Relaxed structures: HfIr5Al4

A uniaxial stress strained HfIr5Al4 along [001]. Positive strain is tensile. The atoms and the rest of the lattice relaxed, so that the only stress is the imposed one.

HfIr5Al4 (P4/mmm), relaxed in PBEsol (VASP):
{"group": "P4/mmm", "cell": {"a": 2.965, "c": 15.998}, "sites": [["Al", "2g", 0, 0, 0.2132], ["Al", "2g", 0, 0, 0.4049], ["Hf", "1a", 0, 0, 0], ["Ir", "1d", 0.5, 0.5, 0.5], ["Ir", "2h", 0.5, 0.5, 0.1193], ["Ir", "2h", 0.5, 0.5, 0.3117]]}

HfIr5Al4 (P4/mmm), relaxed in mBEEF (VASP):
{"group": "P4/mmm", "cell": {"a": 2.947, "c": 15.867}, "sites": [["Al", "2g", 0, 0, 0.2137], ["Al", "2g", 0, 0, 0.405], ["Hf", "1a", 0, 0, 0], ["Ir", "1d", 0.5, 0.5, 0.5], ["Ir", "2h", 0.5, 0.5, 0.1196], ["Ir", "2h", 0.5, 0.5, 0.3119]]}

HfIr5Al4 (P4/mmm), relaxed in TPSS (VASP):
{"group": "P4/mmm", "cell": {"a": 2.98, "c": 16.077}, "sites": [["Al", "2g", 0, 0, 0.2132], ["Al", "2g", 0, 0, 0.405], ["Hf", "1a", 0, 0, 0], ["Ir", "1d", 0.5, 0.5, 0.5], ["Ir", "2h", 0.5, 0.5, 0.1196], ["Ir", "2h", 0.5, 0.5, 0.3118]]}

HfIr5Al4 (P4/mmm), +0.75% uniaxial strain along [001], relaxed in r2SCAN (VASP):
{"group": "P4/mmm", "cell": {"a": 2.968, "c": 16.124}, "sites": [["Al", "2g", 0, 0, 0.2135], ["Al", "2g", 0, 0, 0.405], ["Hf", "1a", 0, 0, 0], ["Ir", "1d", 0.5, 0.5, 0.5], ["Ir", "2h", 0.5, 0.5, 0.1197], ["Ir", "2h", 0.5, 0.5, 0.312]]}

HfIr5Al4 (P4/mmm), +0.75% uniaxial strain along [001], relaxed in PBEsol (VASP):
{"group": "P4/mmm", "cell": {"a": 2.958, "c": 16.118}, "sites": [["Al", "2g", 0, 0, 0.213], ["Al", "2g", 0, 0, 0.4049], ["Hf", "1a", 0, 0, 0], ["Ir", "1d", 0.5, 0.5, 0.5], ["Ir", "2h", 0.5, 0.5, 0.1192], ["Ir", "2h", 0.5, 0.5, 0.3117]]}

HfIr5Al4 (P4/mmm), +0.75% uniaxial strain along [001], relaxed in mBEEF (VASP):
{"group": "P4/mmm", "cell": {"a": 2.94, "c": 15.986}, "sites": [["Al", "2g", 0, 0, 0.2135], ["Al", "2g", 0, 0, 0.405], ["Hf", "1a", 0, 0, 0], ["Ir", "1d", 0.5, 0.5, 0.5], ["Ir", "2h", 0.5, 0.5, 0.1195], ["Ir", "2h", 0.5, 0.5, 0.3119]]}

HfIr5Al4 (P4/mmm), +1.5% uniaxial strain along [001], relaxed in r2SCAN (VASP):
{"group": "P4/mmm", "cell": {"a": 2.961, "c": 16.244}, "sites": [["Al", "2g", 0, 0, 0.2134], ["Al", "2g", 0, 0, 0.405], ["Hf", "1a", 0, 0, 0], ["Ir", "1d", 0.5, 0.5, 0.5], ["Ir", "2h", 0.5, 0.5, 0.1195], ["Ir", "2h", 0.5, 0.5, 0.3119]]}

HfIr5Al4 (P4/mmm), +1.5% uniaxial strain along [001], relaxed in PBEsol (VASP):
{"group": "P4/mmm", "cell": {"a": 2.951, "c": 16.238}, "sites": [["Al", "2g", 0, 0, 0.2129], ["Al", "2g", 0, 0, 0.4049], ["Hf", "1a", 0, 0, 0], ["Ir", "1d", 0.5, 0.5, 0.5], ["Ir", "2h", 0.5, 0.5, 0.119], ["Ir", "2h", 0.5, 0.5, 0.3116]]}

HfIr5Al4 (P4/mmm), +1.5% uniaxial strain along [001], relaxed in mBEEF (VASP):
{"group": "P4/mmm", "cell": {"a": 2.933, "c": 16.105}, "sites": [["Al", "2g", 0, 0, 0.2134], ["Al", "2g", 0, 0, 0.405], ["Hf", "1a", 0, 0, 0], ["Ir", "1d", 0.5, 0.5, 0.5], ["Ir", "2h", 0.5, 0.5, 0.1192], ["Ir", "2h", 0.5, 0.5, 0.3118]]}

HfIr5Al4 (P4/mmm), +2.25% uniaxial strain along [001], relaxed in r2SCAN (VASP):
{"group": "P4/mmm", "cell": {"a": 2.955, "c": 16.364}, "sites": [["Al", "2g", 0, 0, 0.2132], ["Al", "2g", 0, 0, 0.405], ["Hf", "1a", 0, 0, 0], ["Ir", "1d", 0.5, 0.5, 0.5], ["Ir", "2h", 0.5, 0.5, 0.1193], ["Ir", "2h", 0.5, 0.5, 0.3118]]}

HfIr5Al4 (P4/mmm), +2.25% uniaxial strain along [001], relaxed in PBEsol (VASP):
{"group": "P4/mmm", "cell": {"a": 2.944, "c": 16.358}, "sites": [["Al", "2g", 0, 0, 0.2127], ["Al", "2g", 0, 0, 0.4049], ["Hf", "1a", 0, 0, 0], ["Ir", "1d", 0.5, 0.5, 0.5], ["Ir", "2h", 0.5, 0.5, 0.1187], ["Ir", "2h", 0.5, 0.5, 0.3115]]}

HfIr5Al4 (P4/mmm), +2.25% uniaxial strain along [001], relaxed in mBEEF (VASP):
{"group": "P4/mmm", "cell": {"a": 2.926, "c": 16.224}, "sites": [["Al", "2g", 0, 0, 0.2132], ["Al", "2g", 0, 0, 0.405], ["Hf", "1a", 0, 0, 0], ["Ir", "1d", 0.5, 0.5, 0.5], ["Ir", "2h", 0.5, 0.5, 0.119], ["Ir", "2h", 0.5, 0.5, 0.3117]]}

HfIr5Al4 (P4/mmm), +2.25% uniaxial strain along [001], relaxed in TPSS (VASP):
{"group": "P4/mmm", "cell": {"a": 2.959, "c": 16.438}, "sites": [["Al", "2g", 0, 0, 0.2128], ["Al", "2g", 0, 0, 0.4049], ["Hf", "1a", 0, 0, 0], ["Ir", "1d", 0.5, 0.5, 0.5], ["Ir", "2h", 0.5, 0.5, 0.119], ["Ir", "2h", 0.5, 0.5, 0.3116]]}

HfIr5Al4 (P4/mmm), +2.25% uniaxial strain along [001], other dimensions held, relaxed in r2SCAN (VASP):
{"group": "P4/mmm", "cell": {"a": 2.975, "c": 16.364}, "sites": [["Al", "2g", 0, 0, 0.2133], ["Al", "2g", 0, 0, 0.405], ["Hf", "1a", 0, 0, 0], ["Ir", "1d", 0.5, 0.5, 0.5], ["Ir", "2h", 0.5, 0.5, 0.1193], ["Ir", "2h", 0.5, 0.5, 0.3119]]}

HfIr5Al4 (P4/mmm), +2.25% uniaxial strain along [001], other dimensions held, relaxed in PBEsol (VASP):
{"group": "P4/mmm", "cell": {"a": 2.965, "c": 16.358}, "sites": [["Al", "2g", 0, 0, 0.2128], ["Al", "2g", 0, 0, 0.4049], ["Hf", "1a", 0, 0, 0], ["Ir", "1d", 0.5, 0.5, 0.5], ["Ir", "2h", 0.5, 0.5, 0.1187], ["Ir", "2h", 0.5, 0.5, 0.3116]]}

HfIr5Al4 (P4/mmm), +2.25% uniaxial strain along [001], other dimensions held, relaxed in mBEEF (VASP):
{"group": "P4/mmm", "cell": {"a": 2.947, "c": 16.224}, "sites": [["Al", "2g", 0, 0, 0.2133], ["Al", "2g", 0, 0, 0.405], ["Hf", "1a", 0, 0, 0], ["Ir", "1d", 0.5, 0.5, 0.5], ["Ir", "2h", 0.5, 0.5, 0.119], ["Ir", "2h", 0.5, 0.5, 0.3118]]}
